Relaxed structures: Mg4SnGeSi2O12

Biaxial strain was applied to Mg4SnGeSi2O12 in the (100) plane. Positive strain is tensile. Indices refer to the conventional cell of the ordered crystal (P1). The atoms and the rest of the lattice relaxed, so that the only stress is the imposed one.

Mg4SnGeSi2O12 (P1), -1% biaxial strain in the (100) plane, relaxed in PBEsol (VASP):
20
Lattice="0.9885 -6.714 0.0366 6.8813 -0.0003 0.0294 -1.5161 1.3181 5.0951" pbc="T T T"
O 2.589 -2.202 0.397
O 1.32 0.077 0.847
O 6.266 -2.182 0.938
Ge 5.814 -3.82 1.1
Mg 2.094 -4.682 1.29
Mg 5.916 -0.316 1.447
Si 2.392 -0.972 1.499
O 4.181 -4.115 1.72
O 6.932 -4.938 1.843
O 3.863 -0.416 1.948
O 1.814 -1.559 2.944
O 2.188 -5.075 3.271
O -0.613 -0.573 3.417
Sn 3.947 -4.506 3.645
Mg 4.353 -0.782 3.925
Mg 0.386 -5.072 3.965
Si 0.572 -1.52 4.031
O 0.186 -3.048 4.434
O 4.028 -2.717 4.434
O 5.308 -5.544 4.515

Mg4SnGeSi2O12 (P1), +1% biaxial strain in the (100) plane, relaxed in PBEsol (VASP):
20
Lattice="1.0087 -6.85 -0.0191 7.0205 -0.0006 -0.0177 -1.5821 1.3824 5.0183" pbc="T T T"
O 2.461 -2.324 0.519
O 1.345 0.076 0.824
O 6.302 -2.245 0.871
Ge 5.934 -3.913 0.992
Mg 2.116 -4.801 1.193
Mg 5.999 -0.346 1.354
Si 2.406 -0.974 1.499
O 4.297 -4.289 1.562
O 7.072 -5.05 1.691
O 3.928 -0.467 1.821
O 1.872 -1.379 3.026
O 2.226 -5.063 3.175
O -0.645 -0.549 3.359
Sn 4.017 -4.553 3.506
Mg 0.386 -5.128 3.818
Mg 4.429 -0.751 3.798
Si 0.534 -1.498 3.994
O 4.184 -2.741 4.234
O 5.411 -5.621 4.308
O 0.197 -3.066 4.27

Mg4SnGeSi2O12 (P1), +2% biaxial strain in the (100) plane, relaxed in PBEsol (VASP):
20
Lattice="1.0187 -6.9178 -0.0343 7.09 -0.0006 -0.0339 -1.6092 1.4054 4.9905" pbc="T T T"
O 2.465 -2.34 0.523
O 6.332 -2.278 0.848
O 1.37 0.08 0.811
Ge 5.992 -3.957 0.96
Mg 2.121 -4.871 1.17
Mg 6.027 -0.367 1.328
O 4.352 -4.35 1.519
Si 2.423 -0.98 1.488
O 7.136 -5.099 1.651
O 3.953 -0.483 1.8
O 1.875 -1.363 3.015
O 2.251 -5.08 3.147
O -0.659 -0.553 3.336
Sn 4.055 -4.586 3.463
Mg 0.392 -5.159 3.775
Mg 4.478 -0.746 3.765
Si 0.529 -1.498 3.97
O 5.46 -5.664 4.25
O 0.201 -3.073 4.232
O 4.241 -2.764 4.173

Mg4SnGeSi2O12 (P1), +2% biaxial strain in the (100) plane, other dimensions held, relaxed in PBEsol (VASP):
20
Lattice="1.0186 -6.9178 -0.0002 7.09 -0.0006 -0.0003 -1.5848 1.3836 5.0538" pbc="T T T"
O 2.521 -2.295 0.481
O 1.393 0.088 0.822
O 6.344 -2.28 0.887
Ge 6.002 -3.961 1.025
Mg 2.135 -4.872 1.228
Mg 6.019 -0.374 1.391
Si 2.434 -0.983 1.508
O 4.366 -4.332 1.615
O 7.143 -5.094 1.747
O 3.953 -0.487 1.889
O 1.85 -1.432 3.003
O 2.266 -5.097 3.212
O -0.65 -0.582 3.382
Sn 4.074 -4.616 3.555
Mg 0.413 -5.168 3.87
Mg 4.497 -0.776 3.861
Si 0.547 -1.518 4.022
O 0.221 -3.084 4.348
O 4.241 -2.8 4.302
O 5.468 -5.684 4.386
